Relaxed structures: Sn2Ge2STe3

Biaxial strain was applied to Sn2Ge2STe3 in the (0001) plane. Positive strain is tensile. Indices refer to the conventional cell of the ordered crystal (R3m). The atoms and the rest of the lattice relaxed, so that the only stress is the imposed one.

Sn2Ge2STe3 (R3m), relaxed in PBEsol (our DFT code):
{"group": "R3m", "cell": {"a": 4.205, "c": 41.947}, "sites": [["Ge", "3a", 0, 0, 0.7477], ["Ge", "3a", 0, 0, 0.9989], ["S", "3a", 0, 0, 0.6266], ["Sn", "3a", 0, 0, 0.2621], ["Sn", "3a", 0, 0, 0.502], ["Te", "3a", 0, 0, 0.1169], ["Te", "3a", 0, 0, 0.3684], ["Te", "3a", 0, 0, 0.8775]]}

Sn2Ge2STe3 (R3m), relaxed in LDA (VASP):
{"group": "R3m", "cell": {"a": 4.179, "c": 41.521}, "sites": [["Ge", "3a", 0, 0, 0.0014], ["Ge", "3a", 0, 0, 0.2525], ["S", "3a", 0, 0, 0.3732], ["Sn", "3a", 0, 0, 0.4981], ["Sn", "3a", 0, 0, 0.7381], ["Te", "3a", 0, 0, 0.1223], ["Te", "3a", 0, 0, 0.6316], ["Te", "3a", 0, 0, 0.8829]]}

Sn2Ge2STe3 (R3m), -1.5% biaxial strain in the (0001) plane, relaxed in r2SCAN (our DFT code):
{"group": "R3m", "cell": {"a": 4.169, "c": 45.385}, "sites": [["Ge", "3a", 0, 0, 0.0019], ["Ge", "3a", 0, 0, 0.7499], ["S", "3a", 0, 0, 0.6236], ["Sn", "3a", 0, 0, 0.2626], ["Sn", "3a", 0, 0, 0.504], ["Te", "3a", 0, 0, 0.1153], ["Te", "3a", 0, 0, 0.3675], ["Te", "3a", 0, 0, 0.8752]]}

Sn2Ge2STe3 (R3m), -1.5% biaxial strain in the (0001) plane, relaxed in PBEsol (our DFT code):
{"group": "R3m", "cell": {"a": 4.142, "c": 42.638}, "sites": [["Ge", "3a", 0, 0, 0.7477], ["Ge", "3a", 0, 0, 0.9991], ["S", "3a", 0, 0, 0.6267], ["Sn", "3a", 0, 0, 0.262], ["Sn", "3a", 0, 0, 0.5021], ["Te", "3a", 0, 0, 0.1167], ["Te", "3a", 0, 0, 0.3683], ["Te", "3a", 0, 0, 0.8774]]}

Sn2Ge2STe3 (R3m), -1.5% biaxial strain in the (0001) plane, relaxed in LDA (VASP):
{"group": "R3m", "cell": {"a": 4.116, "c": 42.213}, "sites": [["Ge", "3a", 0, 0, 0.7475], ["Ge", "3a", 0, 0, 0.9988], ["S", "3a", 0, 0, 0.6269], ["Sn", "3a", 0, 0, 0.2618], ["Sn", "3a", 0, 0, 0.502], ["Te", "3a", 0, 0, 0.1169], ["Te", "3a", 0, 0, 0.3684], ["Te", "3a", 0, 0, 0.8776]]}

Sn2Ge2STe3 (R3m), +1.5% biaxial strain in the (0001) plane, relaxed in r2SCAN (our DFT code):
{"group": "R3m", "cell": {"a": 4.296, "c": 43.525}, "sites": [["Ge", "3a", 0, 0, 0.0013], ["Ge", "3a", 0, 0, 0.75], ["S", "3a", 0, 0, 0.6236], ["Sn", "3a", 0, 0, 0.2626], ["Sn", "3a", 0, 0, 0.5036], ["Te", "3a", 0, 0, 0.116], ["Te", "3a", 0, 0, 0.3675], ["Te", "3a", 0, 0, 0.8754]]}

Sn2Ge2STe3 (R3m), +1.5% biaxial strain in the (0001) plane, relaxed in PBEsol (our DFT code):
{"group": "R3m", "cell": {"a": 4.268, "c": 41.275}, "sites": [["Ge", "3a", 0, 0, 0.7476], ["Ge", "3a", 0, 0, 0.9987], ["S", "3a", 0, 0, 0.6266], ["Sn", "3a", 0, 0, 0.2622], ["Sn", "3a", 0, 0, 0.502], ["Te", "3a", 0, 0, 0.117], ["Te", "3a", 0, 0, 0.3683], ["Te", "3a", 0, 0, 0.8775]]}

Sn2Ge2STe3 (R3m), +1.5% biaxial strain in the (0001) plane, relaxed in LDA (CP2K):
{"group": "R3m", "cell": {"a": 4.243, "c": 41.297}, "sites": [["Ge", "3a", 0, 0, 0.0011], ["Ge", "3a", 0, 0, 0.2517], ["S", "3a", 0, 0, 0.3741], ["Sn", "3a", 0, 0, 0.4975], ["Sn", "3a", 0, 0, 0.7378], ["Te", "3a", 0, 0, 0.1229], ["Te", "3a", 0, 0, 0.632], ["Te", "3a", 0, 0, 0.8828]]}

Sn2Ge2STe3 (R3m), +3% biaxial strain in the (0001) plane, relaxed in r2SCAN (our DFT code):
{"group": "R3m", "cell": {"a": 4.359, "c": 42.776}, "sites": [["Ge", "3a", 0, 0, 0.0011], ["Ge", "3a", 0, 0, 0.75], ["S", "3a", 0, 0, 0.6235], ["Sn", "3a", 0, 0, 0.2627], ["Sn", "3a", 0, 0, 0.5035], ["Te", "3a", 0, 0, 0.1163], ["Te", "3a", 0, 0, 0.3674], ["Te", "3a", 0, 0, 0.8754]]}

Sn2Ge2STe3 (R3m), +3% biaxial strain in the (0001) plane, relaxed in PBEsol (our DFT code):
{"group": "R3m", "cell": {"a": 4.331, "c": 40.613}, "sites": [["Ge", "3a", 0, 0, 0.7476], ["Ge", "3a", 0, 0, 0.9985], ["S", "3a", 0, 0, 0.6265], ["Sn", "3a", 0, 0, 0.2624], ["Sn", "3a", 0, 0, 0.5019], ["Te", "3a", 0, 0, 0.1172], ["Te", "3a", 0, 0, 0.3683], ["Te", "3a", 0, 0, 0.8777]]}

Sn2Ge2STe3 (R3m), +3% biaxial strain in the (0001) plane, relaxed in LDA (CP2K):
{"group": "R3m", "cell": {"a": 4.305, "c": 40.651}, "sites": [["Ge", "3a", 0, 0, 0.7482], ["Ge", "3a", 0, 0, 0.9987], ["S", "3a", 0, 0, 0.6258], ["Sn", "3a", 0, 0, 0.2624], ["Sn", "3a", 0, 0, 0.5025], ["Te", "3a", 0, 0, 0.1173], ["Te", "3a", 0, 0, 0.368], ["Te", "3a", 0, 0, 0.8772]]}

Sn2Ge2STe3 (R3m), +3% biaxial strain in the (0001) plane, other dimensions held, relaxed in r2SCAN (our DFT code):
{"group": "R3m", "cell": {"a": 4.359, "c": 44.37}, "sites": [["Ge", "3a", 0, 0, 0.0021], ["Ge", "3a", 0, 0, 0.7507], ["S", "3a", 0, 0, 0.6227], ["Sn", "3a", 0, 0, 0.263], ["Sn", "3a", 0, 0, 0.5042], ["Te", "3a", 0, 0, 0.1155], ["Te", "3a", 0, 0, 0.367], ["Te", "3a", 0, 0, 0.8746]]}

Sn2Ge2STe3 (R3m), +3% biaxial strain in the (0001) plane, other dimensions held, relaxed in PBEsol (our DFT code):
{"group": "R3m", "cell": {"a": 4.331, "c": 41.946}, "sites": [["Ge", "3a", 0, 0, 0.7485], ["Ge", "3a", 0, 0, 0.9996], ["S", "3a", 0, 0, 0.6255], ["Sn", "3a", 0, 0, 0.2626], ["Sn", "3a", 0, 0, 0.5026], ["Te", "3a", 0, 0, 0.1166], ["Te", "3a", 0, 0, 0.3679], ["Te", "3a", 0, 0, 0.8767]]}

Sn2Ge2STe3 (R3m), +3% biaxial strain in the (0001) plane, other dimensions held, relaxed in LDA (CP2K):
{"group": "R3m", "cell": {"a": 4.305, "c": 41.963}, "sites": [["Ge", "3a", 0, 0, 0.749], ["Ge", "3a", 0, 0, 0.9997], ["S", "3a", 0, 0, 0.625], ["Sn", "3a", 0, 0, 0.2626], ["Sn", "3a", 0, 0, 0.5031], ["Te", "3a", 0, 0, 0.1167], ["Te", "3a", 0, 0, 0.3676], ["Te", "3a", 0, 0, 0.8763]]}
